Relaxed structures: Ge3Br2I4

Biaxial strain was applied to Ge3Br2I4 in the (0001) plane. Positive strain is tensile. The atoms and the rest of the lattice relaxed, so that the only stress is the imposed one.

Ge3Br2I4 (P-3m1), -2% biaxial strain in the (0001) plane, relaxed in rev-vdW-DF2 (VASP):
{"group": "P-3m1", "cell": {"a": 4.087, "c": 20.468}, "sites": [["Br", "2d", "1/3", "2/3", 0.9222], ["Ge", "1a", 0, 0, 0], ["Ge", "2d", "1/3", "2/3", 0.6733], ["I", "2c", 0, 0, 0.2371], ["I", "2d", "1/3", "2/3", 0.4164]]}

Ge3Br2I4 (P-3m1), -1% biaxial strain in the (0001) plane, relaxed in rev-vdW-DF2 (VASP):
{"group": "P-3m1", "cell": {"a": 4.129, "c": 20.319}, "sites": [["Br", "2d", "1/3", "2/3", 0.9226], ["Ge", "1a", 0, 0, 0], ["Ge", "2d", "1/3", "2/3", 0.6735], ["I", "2c", 0, 0, 0.2372], ["I", "2d", "1/3", "2/3", 0.416]]}

Ge3Br2I4 (P-3m1), +1% biaxial strain in the (0001) plane, relaxed in rev-vdW-DF2 (VASP):
{"group": "P-3m1", "cell": {"a": 4.212, "c": 20.01}, "sites": [["Br", "2d", "1/3", "2/3", 0.9236], ["Ge", "1a", 0, 0, 0], ["Ge", "2d", "1/3", "2/3", 0.6737], ["I", "2c", 0, 0, 0.2374], ["I", "2d", "1/3", "2/3", 0.4152]]}

Ge3Br2I4 (P-3m1), +2% biaxial strain in the (0001) plane, relaxed in rev-vdW-DF2 (VASP):
{"group": "P-3m1", "cell": {"a": 4.254, "c": 19.849}, "sites": [["Br", "2d", "1/3", "2/3", 0.9241], ["Ge", "1a", 0, 0, 0], ["Ge", "2d", "1/3", "2/3", 0.674], ["I", "2c", 0, 0, 0.2375], ["I", "2d", "1/3", "2/3", 0.4148]]}

Ge3Br2I4 (P-3m1), +2% biaxial strain in the (0001) plane, other dimensions held, relaxed in rev-vdW-DF2 (VASP):
{"group": "P-3m1", "cell": {"a": 4.254, "c": 20.17}, "sites": [["Br", "2d", "1/3", "2/3", 0.9249], ["Ge", "1a", 0, 0, 0], ["Ge", "2d", "1/3", "2/3", 0.6737], ["I", "2c", 0, 0, 0.2388], ["I", "2d", "1/3", "2/3", 0.414]]}
